Relaxed structures: Pb2Ge2Se3Te3

A uniaxial stress strained Pb2Ge2Se3Te3 along [010]. Positive strain is tensile. Indices refer to the conventional cell of the ordered crystal (Cm). The atoms and the rest of the lattice relaxed, so that the only stress is the imposed one.

Pb2Ge2Se3Te3 (Cm), +1.5% uniaxial strain along [010], relaxed in LDA:
{"group": "Cm", "cell": {"a": 18.744, "b": 4.116, "c": 7.042, "beta": 103.96}, "sites": [["Ge", "2a", 0.1181, 0, 0.69], ["Ge", "2a", 0.3929, 0, 0.8092], ["Pb", "2a", 0.0934, 0.5, 0.1942], ["Pb", "2a", 0.4074, 0.5, 0.2903], ["Se", "2a", 0.1837, 0.5, 0.8962], ["Se", "2a", 0.1881, 0, 0.4321], ["Se", "2a", 0.4913, 0.5, 0.9803], ["Te", "2a", 0.0098, 0.5, 0.5466], ["Te", "2a", 0.3021, 0, 0.0636], ["Te", "2a", 0.3132, 0.5, 0.5976]]}

Pb2Ge2Se3Te3 (Cm), +3% uniaxial strain along [010], relaxed in LDA:
{"group": "Cm", "cell": {"a": 18.751, "b": 4.177, "c": 6.97, "beta": 104.77}, "sites": [["Ge", "2a", 0.1067, 0.5, 0.195], ["Ge", "2a", 0.3823, 0.5, 0.305], ["Pb", "2a", 0.0926, 0, 0.7117], ["Pb", "2a", 0.4064, 0, 0.8042], ["Se", "2a", 0.0084, 0, 0.021], ["Se", "2a", 0.3123, 0.5, 0.5635], ["Se", "2a", 0.3158, 0, 0.0996], ["Te", "2a", 0.1872, 0, 0.4062], ["Te", "2a", 0.1974, 0.5, 0.9405], ["Te", "2a", 0.4908, 0, 0.4532]]}

Pb2Ge2Se3Te3 (Cm), +4.5% uniaxial strain along [010], relaxed in LDA:
{"group": "Cm", "cell": {"a": 18.729, "b": 4.238, "c": 6.902, "beta": 105.53}, "sites": [["Ge", "2a", 0.1065, 0.5, 0.1979], ["Ge", "2a", 0.3823, 0.5, 0.3012], ["Pb", "2a", 0.0927, 0, 0.713], ["Pb", "2a", 0.4061, 0, 0.8032], ["Se", "2a", 0.0085, 0, 0.0225], ["Se", "2a", 0.3126, 0.5, 0.5609], ["Se", "2a", 0.3153, 0, 0.0967], ["Te", "2a", 0.1877, 0, 0.4087], ["Te", "2a", 0.1971, 0.5, 0.943], ["Te", "2a", 0.4912, 0, 0.453]]}

Pb2Ge2Se3Te3 (Cm), +4.5% uniaxial strain along [010], other dimensions held, relaxed in LDA:
{"group": "Cm", "cell": {"a": 18.798, "b": 4.238, "c": 7.094, "beta": 103.38}, "sites": [["Ge", "2a", 0.1069, 0.5, 0.1936], ["Ge", "2a", 0.3823, 0.5, 0.3092], ["Pb", "2a", 0.0932, 0, 0.7122], ["Pb", "2a", 0.4059, 0, 0.8055], ["Se", "2a", 0.0073, 0, 0.0145], ["Se", "2a", 0.3125, 0.5, 0.5656], ["Se", "2a", 0.3173, 0, 0.1072], ["Te", "2a", 0.1855, 0, 0.3974], ["Te", "2a", 0.1975, 0.5, 0.9381], ["Te", "2a", 0.4915, 0, 0.4568]]}
